Relaxed structures: YMnFeSi2

In YMnFeSi2, a fraction x of the Y atoms was replaced by Gd. Every composition used one cell of 10 atoms with 2 of these sites, and the atoms and the lattice relaxed.

YMnFeSi2 (I-4m2), spin-polarized, relaxed in r2SCAN (doubtful):
{"group": "I-4m2", "cell": {"a": 3.843, "c": 10.453}, "sites": [["Fe", "2c", 0, 0.5, 0.25], ["Mn", "2d", 0, 0.5, 0.75], ["Si", "4e", 0, 0, 0.3841], ["Y", "2a", 0, 0, 0]]}

YMnFeSi2 (started in I-4m2), spin-polarized, relaxed in HSE06 (doubtful):
{"group": "F222", "cell": {"a": 5.591, "b": 5.595, "c": 10.81}, "sites": [["Fe", "4d", 0.25, 0.25, 0.75], ["Mn", "4c", 0.25, 0.25, 0.25], ["Si", "8g", 0, 0, 0.3908], ["Y", "4a", 0, 0, 0]]}

GdYMn2Fe2Si4 (C222), spin-polarized, relaxed in r2SCAN (doubtful):
{"group": "C222", "cell": {"a": 5.598, "b": 10.08, "c": 5.599}, "sites": [["Fe", "4k", 0.25, 0.25, 0.7497], ["Gd", "2a", 0, 0, 0], ["Mn", "4k", 0.25, 0.25, 0.2504], ["Si", "4g", 0, 0.3777, 0], ["Si", "4h", 0, 0.1222, 0.5], ["Y", "2c", 0, 0.5, 0.5]]}

GdYMn2Fe2Si4 (C222), spin-polarized, relaxed in HSE06 (doubtful):
{"group": "C222", "cell": {"a": 5.612, "b": 10.821, "c": 5.613}, "sites": [["Fe", "4k", 0.25, 0.25, 0.7508], ["Gd", "2a", 0, 0, 0], ["Mn", "4k", 0.25, 0.25, 0.2498], ["Si", "4g", 0, 0.3904, 0], ["Si", "4h", 0, 0.11, 0.5], ["Y", "2c", 0, 0.5, 0.5]]}

GdMnFeSi2 (I-4m2), spin-polarized, relaxed in PBEsol:
{"group": "I-4m2", "cell": {"a": 3.859, "c": 10.073}, "sites": [["Fe", "2c", 0, 0.5, 0.25], ["Gd", "2a", 0, 0, 0], ["Mn", "2d", 0, 0.5, 0.75], ["Si", "4e", 0, 0, 0.3759]]}

GdMnFeSi2 (started in I-4m2), spin-polarized, relaxed in r2SCAN (doubtful):
{"group": "F222", "cell": {"a": 5.631, "b": 5.633, "c": 10.074}, "sites": [["Fe", "4c", 0.25, 0.25, 0.25], ["Gd", "4a", 0, 0, 0], ["Mn", "4d", 0.25, 0.25, 0.75], ["Si", "8g", 0, 0, 0.3773]]}

GdMnFeSi2 (I-4m2), spin-polarized, relaxed in HSE06 (doubtful):
{"group": "I-4m2", "cell": {"a": 3.982, "c": 10.838}, "sites": [["Fe", "2c", 0, 0.5, 0.25], ["Gd", "2a", 0, 0, 0], ["Mn", "2d", 0, 0.5, 0.75], ["Si", "4e", 0, 0, 0.3896]]}
